Relaxed structures: NbRh2Hg

Biaxial strain was applied to NbRh2Hg in the (001) plane. Positive strain is tensile. The atoms and the rest of the lattice relaxed, so that the only stress is the imposed one.

NbRh2Hg (I4/mmm), relaxed in PBEsol (our DFT code):
{"group": "I4/mmm", "cell": {"a": 4.103, "c": 7.425}, "sites": [["Hg", "2b", 0, 0, 0.5], ["Nb", "2a", 0, 0, 0], ["Rh", "4d", 0, 0.5, 0.25]]}

NbRh2Hg (I4/mmm), relaxed in BEEF-vdW (VASP):
{"group": "I4/mmm", "cell": {"a": 4.203, "c": 7.505}, "sites": [["Hg", "2b", 0, 0, 0.5], ["Nb", "2a", 0, 0, 0], ["Rh", "4d", 0, 0.5, 0.25]]}

NbRh2Hg (I4/mmm), relaxed in r2SCAN+SOC (our DFT code):
{"group": "I4/mmm", "cell": {"a": 4.138, "c": 7.423}, "sites": [["Hg", "2b", 0, 0, 0.5], ["Nb", "2a", 0, 0, 0], ["Rh", "4d", 0, 0.5, 0.25]]}

NbRh2Hg (I4/mmm), relaxed in HSE12 (our DFT code):
{"group": "I4/mmm", "cell": {"a": 4.14, "c": 7.314}, "sites": [["Hg", "2b", 0, 0, 0.5], ["Nb", "2a", 0, 0, 0], ["Rh", "4d", 0, 0.5, 0.25]]}

NbRh2Hg (I4/mmm), relaxed in HSE06 (our DFT code):
{"group": "I4/mmm", "cell": {"a": 4.14, "c": 7.346}, "sites": [["Hg", "2b", 0, 0, 0.5], ["Nb", "2a", 0, 0, 0], ["Rh", "4d", 0, 0.5, 0.25]]}

NbRh2Hg (I4/mmm), relaxed in LDA (SIESTA):
{"group": "I4/mmm", "cell": {"a": 4.074, "c": 7.427}, "sites": [["Hg", "2b", 0, 0, 0.5], ["Nb", "2a", 0, 0, 0], ["Rh", "4d", 0, 0.5, 0.25]]}

NbRh2Hg (I4/mmm), -2% biaxial strain in the (001) plane, relaxed in r2SCAN (our DFT code):
{"group": "I4/mmm", "cell": {"a": 4.063, "c": 7.6}, "sites": [["Hg", "2b", 0, 0, 0.5], ["Nb", "2a", 0, 0, 0], ["Rh", "4d", 0, 0.5, 0.25]]}

NbRh2Hg (I4/mmm), -2% biaxial strain in the (001) plane, relaxed in PBEsol (our DFT code):
{"group": "I4/mmm", "cell": {"a": 4.02, "c": 7.609}, "sites": [["Hg", "2b", 0, 0, 0.5], ["Nb", "2a", 0, 0, 0], ["Rh", "4d", 0, 0.5, 0.25]]}

NbRh2Hg (I4/mmm), -2% biaxial strain in the (001) plane, relaxed in BEEF-vdW (VASP):
{"group": "I4/mmm", "cell": {"a": 4.119, "c": 7.694}, "sites": [["Hg", "2b", 0, 0, 0.5], ["Nb", "2a", 0, 0, 0], ["Rh", "4d", 0, 0.5, 0.25]]}

NbRh2Hg (I4/mmm), -2% biaxial strain in the (001) plane, relaxed in HSE06 (our DFT code):
{"group": "I4/mmm", "cell": {"a": 4.057, "c": 7.523}, "sites": [["Hg", "2b", 0, 0, 0.5], ["Nb", "2a", 0, 0, 0], ["Rh", "4d", 0, 0.5, 0.25]]}

NbRh2Hg (I4/mmm), -1% biaxial strain in the (001) plane, relaxed in r2SCAN (our DFT code):
{"group": "I4/mmm", "cell": {"a": 4.104, "c": 7.507}, "sites": [["Hg", "2b", 0, 0, 0.5], ["Nb", "2a", 0, 0, 0], ["Rh", "4d", 0, 0.5, 0.25]]}

NbRh2Hg (I4/mmm), -1% biaxial strain in the (001) plane, relaxed in PBEsol (our DFT code):
{"group": "I4/mmm", "cell": {"a": 4.061, "c": 7.517}, "sites": [["Hg", "2b", 0, 0, 0.5], ["Nb", "2a", 0, 0, 0], ["Rh", "4d", 0, 0.5, 0.25]]}

NbRh2Hg (I4/mmm), -1% biaxial strain in the (001) plane, relaxed in BEEF-vdW (VASP):
{"group": "I4/mmm", "cell": {"a": 4.161, "c": 7.599}, "sites": [["Hg", "2b", 0, 0, 0.5], ["Nb", "2a", 0, 0, 0], ["Rh", "4d", 0, 0.5, 0.25]]}

NbRh2Hg (I4/mmm), -1% biaxial strain in the (001) plane, relaxed in HSE06 (our DFT code):
{"group": "I4/mmm", "cell": {"a": 4.098, "c": 7.436}, "sites": [["Hg", "2b", 0, 0, 0.5], ["Nb", "2a", 0, 0, 0], ["Rh", "4d", 0, 0.5, 0.25]]}

NbRh2Hg (I4/mmm), +1% biaxial strain in the (001) plane, relaxed in r2SCAN (our DFT code):
{"group": "I4/mmm", "cell": {"a": 4.187, "c": 7.325}, "sites": [["Hg", "2b", 0, 0, 0.5], ["Nb", "2a", 0, 0, 0], ["Rh", "4d", 0, 0.5, 0.25]]}

NbRh2Hg (I4/mmm), +1% biaxial strain in the (001) plane, relaxed in PBEsol (our DFT code):
{"group": "I4/mmm", "cell": {"a": 4.143, "c": 7.336}, "sites": [["Hg", "2b", 0, 0, 0.5], ["Nb", "2a", 0, 0, 0], ["Rh", "4d", 0, 0.5, 0.25]]}

NbRh2Hg (I4/mmm), +1% biaxial strain in the (001) plane, relaxed in BEEF-vdW (VASP):
{"group": "I4/mmm", "cell": {"a": 4.245, "c": 7.413}, "sites": [["Hg", "2b", 0, 0, 0.5], ["Nb", "2a", 0, 0, 0], ["Rh", "4d", 0, 0.5, 0.25]]}

NbRh2Hg (I4/mmm), +1% biaxial strain in the (001) plane, relaxed in HSE06 (our DFT code):
{"group": "I4/mmm", "cell": {"a": 4.181, "c": 7.257}, "sites": [["Hg", "2b", 0, 0, 0.5], ["Nb", "2a", 0, 0, 0], ["Rh", "4d", 0, 0.5, 0.25]]}

NbRh2Hg (I4/mmm), +2% biaxial strain in the (001) plane, relaxed in r2SCAN (our DFT code):
{"group": "I4/mmm", "cell": {"a": 4.229, "c": 7.232}, "sites": [["Hg", "2b", 0, 0, 0.5], ["Nb", "2a", 0, 0, 0], ["Rh", "4d", 0, 0.5, 0.25]]}

NbRh2Hg (I4/mmm), +2% biaxial strain in the (001) plane, relaxed in PBEsol (our DFT code):
{"group": "I4/mmm", "cell": {"a": 4.185, "c": 7.245}, "sites": [["Hg", "2b", 0, 0, 0.5], ["Nb", "2a", 0, 0, 0], ["Rh", "4d", 0, 0.5, 0.25]]}

NbRh2Hg (I4/mmm), +2% biaxial strain in the (001) plane, relaxed in BEEF-vdW (VASP):
{"group": "I4/mmm", "cell": {"a": 4.287, "c": 7.319}, "sites": [["Hg", "2b", 0, 0, 0.5], ["Nb", "2a", 0, 0, 0], ["Rh", "4d", 0, 0.5, 0.25]]}

NbRh2Hg (I4/mmm), +2% biaxial strain in the (001) plane, relaxed in r2SCAN+SOC (our DFT code):
{"group": "I4/mmm", "cell": {"a": 4.221, "c": 7.239}, "sites": [["Hg", "2b", 0, 0, 0.5], ["Nb", "2a", 0, 0, 0], ["Rh", "4d", 0, 0.5, 0.25]]}

NbRh2Hg (I4/mmm), +2% biaxial strain in the (001) plane, relaxed in HSE12 (our DFT code):
{"group": "I4/mmm", "cell": {"a": 4.222, "c": 7.133}, "sites": [["Hg", "2b", 0, 0, 0.5], ["Nb", "2a", 0, 0, 0], ["Rh", "4d", 0, 0.5, 0.25]]}

NbRh2Hg (I4/mmm), +2% biaxial strain in the (001) plane, relaxed in HSE06 (our DFT code):
{"group": "I4/mmm", "cell": {"a": 4.222, "c": 7.165}, "sites": [["Hg", "2b", 0, 0, 0.5], ["Nb", "2a", 0, 0, 0], ["Rh", "4d", 0, 0.5, 0.25]]}

NbRh2Hg (I4/mmm), +2% biaxial strain in the (001) plane, relaxed in LDA (SIESTA):
{"group": "I4/mmm", "cell": {"a": 4.155, "c": 7.244}, "sites": [["Hg", "2b", 0, 0, 0.5], ["Nb", "2a", 0, 0, 0], ["Rh", "4d", 0, 0.5, 0.25]]}

NbRh2Hg (I4/mmm), +2% biaxial strain in the (001) plane, other dimensions held, relaxed in r2SCAN (our DFT code):
{"group": "I4/mmm", "cell": {"a": 4.229, "c": 7.415}, "sites": [["Hg", "2b", 0, 0, 0.5], ["Nb", "2a", 0, 0, 0], ["Rh", "4d", 0, 0.5, 0.25]]}

NbRh2Hg (I4/mmm), +2% biaxial strain in the (001) plane, other dimensions held, relaxed in PBEsol (our DFT code):
{"group": "I4/mmm", "cell": {"a": 4.185, "c": 7.425}, "sites": [["Hg", "2b", 0, 0, 0.5], ["Nb", "2a", 0, 0, 0], ["Rh", "4d", 0, 0.5, 0.25]]}

NbRh2Hg (I4/mmm), +2% biaxial strain in the (001) plane, other dimensions held, relaxed in BEEF-vdW (VASP):
{"group": "I4/mmm", "cell": {"a": 4.287, "c": 7.505}, "sites": [["Hg", "2b", 0, 0, 0.5], ["Nb", "2a", 0, 0, 0], ["Rh", "4d", 0, 0.5, 0.25]]}

NbRh2Hg (I4/mmm), +2% biaxial strain in the (001) plane, other dimensions held, relaxed in HSE06 (our DFT code):
{"group": "I4/mmm", "cell": {"a": 4.222, "c": 7.346}, "sites": [["Hg", "2b", 0, 0, 0.5], ["Nb", "2a", 0, 0, 0], ["Rh", "4d", 0, 0.5, 0.25]]}
